Ru5Sn2Si (I4/mmm)

This crystal was modelled from Fe5Al2Si (I4/mmm) by replacing Al by Sn, then replacing Fe by Ru.

We optimised the atoms and lattice with plane-wave PBEsol in our DFT code, keeping the symmetry. We then ran BEEF-vdW (VASP) on the result. For comparison we relaxed it with the machine-learned potential PET-OMat-S.

Computing times, on virtual CPUs of a shared Intel Xeon server
Method | k-points | One run
PBEsol (our DFT code) | 6×5×6 | 3.1 min on 2 CPUs
BEEF-vdW (VASP) | 6×5×6 | not given
r2SCAN (our DFT code) | 6×5×6 | 3.9 min on 2 CPUs
PET-OMat-S | n/a | under 1 s on 1 CPU
PBEsol+DMFT (w2dynamics) | 8×8×8 | not given
One run is the wall time to compute the 16-atom cell from scratch, at fixed geometry with those k-points, plus any analysis of its bands, orbitals and charges, which differs between methods. DMFT's k-points and times are for primitive cells, which can have fewer atoms, and one run covers its bands and all the iterations of its loop.

BEEF-vdW is a GGA with nonlocal correlation for dispersion forces, fitted with surface chemistry in mind. The density of states is a broadened average over interpolated bands, and can be 20% or more from the value at the Fermi level itself. Bulk Ru5Sn2Si was computed with one antiparallel order, which can lower its symmetry. At its relaxed geometry under PBEsol, the parallel order ends within 15 meV per magnetic atom, so the true order is left open.

The crystal is tetragonal, I4/mmm (No. 139), with a = 4.250 Å, c = 13.088 Å. Its sites are Sn 4e (0, 0, 0.2495); Si 2b (0, 0, 1/2); Ru 2a (0, 0, 0), 8g (0, 1/2, 0.1118).

Property | Method and value
Formation energy (eV/atom) | PET-OMat-S gives 0.030
Volume per atom (Å³) | PET-OMat-S gives 15.23
Bulk modulus (GPa) | PET-OMat-S gives 201
Density of states within 0.4 eV of E_F (states/eV per atom) | BEEF-vdW gives 0.85

The hybrid HSE06 in our DFT code has no result, as its electronic state failed the program's own checks. Dynamical mean-field theory (PBEsol+DMFT in w2dynamics; U = 4.7 eV and J = 0.62 eV on Ru d) describes the paramagnet at 600 K. Such results depend on U and J. The paramagnet is a Fermi liquid. It has a mass enhancement of 1.5 and no large unscreened d moment.

At 0 K, PBEsol finds no imaginary vibration at the zone centre.